Crystal record: Mo3SSe4Te (Cm)

The starting structure is that of MoSe2 (R3m), with 1/6 of the Se replaced by S and 1/6 of the Se replaced by Te in one ordered arrangement.

Method
We optimised the atoms and lattice with plane-wave PBE+D3(BJ) in GPAW, keeping the symmetry. We then ran r2SCAN+rVV10 (VASP) on the result. For comparison we relaxed it with the machine-learned potential PET-OMat-S+D3(BJ).

Computing times, on virtual CPUs of a shared server
Method | k-points | One run
PBE+D3(BJ) (GPAW) | 7×7×7 | 5.7 min on 8 CPUs
r2SCAN+rVV10 (VASP) | 7×7×7 | not given
PET-OMat-S+D3(BJ) | n/a | under 1 s on 1 CPU
One run is the wall time to compute the 9-atom cell from scratch, at fixed geometry with those k-points, plus any analysis of its bands, orbitals and charges, which differs between methods.

Spin-orbit coupling is left out of the properties listed below, though the crystal holds Te. The formation energy's elemental references include the S8 molecule.

Structure
data_Mo3SSe4Te
_symmetry_space_group_name_H-M 'Cm'
_symmetry_Int_Tables_number 8
_cell_length_a 12.93
_cell_length_b 3.295
_cell_length_c 9.955
_cell_angle_alpha 90
_cell_angle_beta 121.82
_cell_angle_gamma 90
loop_
_atom_site_label
_atom_site_fract_x
_atom_site_fract_y
_atom_site_fract_z
S1 0.1137 0 0.4717
Se1 0.4416 0 0.1438
Se2 0.341 0 0.4212
Se3 0.765 0 0.8014
Se4 0.9987 0 0.7473
Mo1 0.1127 0 0.2304
Mo2 0.7725 0 0.553
Mo3 0.4373 0 0.886
Te1 0.6828 0 0.0789

Properties
Method | Band gap (eV) | Formation energy (eV/atom) | Volume per atom (Å³) | Bulk modulus (GPa)
PBE+D3(BJ) | 0.68 | −0.660 | 20.02 | n/a
PET-OMat-S+D3(BJ) | n/a | −0.659 | 20.18 | 53
r2SCAN+rVV10 | 0.78 | n/a | n/a | n/a

In PBE+D3(BJ) the gap is indirect; the valence edge is mainly Mo d; the conduction edge is mainly Mo d.

Stability
At 0 K, PET-OMat-S+D3(BJ) finds no imaginary vibration in a supercell of 72 atoms.